Computed properties of Sb4Se4BrCl3 (P3m1)

Sb4Se4BrCl3 was modelled from SbSeCl (P3m1) by replacing 25% of the Cl by Br in an ordered pattern.

Method
HSE06+D3: hybrid DFT (VASP), gave the structure
r2SCAN+D3(BJ): meta-GGA DFT (our DFT code), relaxed for itself
PET-OMat-S+D3(BJ): machine-learned potential, relaxed for itself

Computing times, on virtual CPUs of a shared AMD EPYC server
Method | k-points | One run
HSE06+D3 (VASP) | 2×2×2 | not given
r2SCAN+D3(BJ) (our DFT code) | 4×4×4 | 57 s on 1 CPU
r2SCAN (VASP) | 4×4×4 | not given
HSE03 (VASP) | 3×2×2 | not given
PET-OMat-S+D3(BJ) | n/a | under 1 s on 1 CPU
One run is the wall time to compute the 12-atom cell from scratch, at fixed geometry with those k-points, plus any analysis of its bands, orbitals and charges, which differs between methods. Semilocal runs correct the energies, forces and stresses of HSE06+D3 (VASP) for a coarse k-mesh, and a single run's time leaves them out.

Spin-orbit coupling is left out of the properties listed below, though the crystal holds Sb. The formation energy's elemental references include the Br2 molecule. HSE06+D3 (VASP): In tests on layered crystals, this functional mostly had a layer's own lattice within 1%, but put the layers 2 to 3% too far apart. The HSE06+D3 k-mesh is coarse, which can put its gap about 0.1 eV off.

Structure
data_Sb4Se4BrCl3
_symmetry_space_group_name_H-M 'P3m1'
_symmetry_Int_Tables_number 156
_cell_length_a 7.975
_cell_length_b 7.975
_cell_length_c 6.335
_cell_angle_alpha 90
_cell_angle_beta 90
_cell_angle_gamma 120
loop_
_atom_site_label
_atom_site_fract_x
_atom_site_fract_y
_atom_site_fract_z
Br1 0 0 0.7037
Cl1 0.01 0.505 0.7361
Se1 0.3383 0.1691 0.2438
Se2 0.3333 0.6667 0.2459
Sb1 0.1679 0.3357 0.0038
Sb2 0.6667 0.3333 0.0049

Properties
Band gap (eV): HSE06+D3 gives 1.51, r2SCAN+D3(BJ) gives 1.14
Formation energy (eV/atom): r2SCAN+D3(BJ) gives −0.589, PET-OMat-S+D3(BJ) gives −0.620
Volume per atom (Å³): HSE06+D3 gives 29.08, r2SCAN+D3(BJ) gives 28.63, PET-OMat-S+D3(BJ) gives 28.42
Bulk modulus (GPa): PET-OMat-S+D3(BJ) gives 21
Harmonic-mean electron mass (m_e): r2SCAN+D3(BJ) gives 0.286

In HSE06+D3 the gap is nearly direct in this ordered cell; the conduction edge is mainly Sb p. rVV10 in our DFT code disagrees on the band gap, giving 0.75 eV.

Stability
At 0 K, HSE06+D3 finds no imaginary vibration at the zone centre.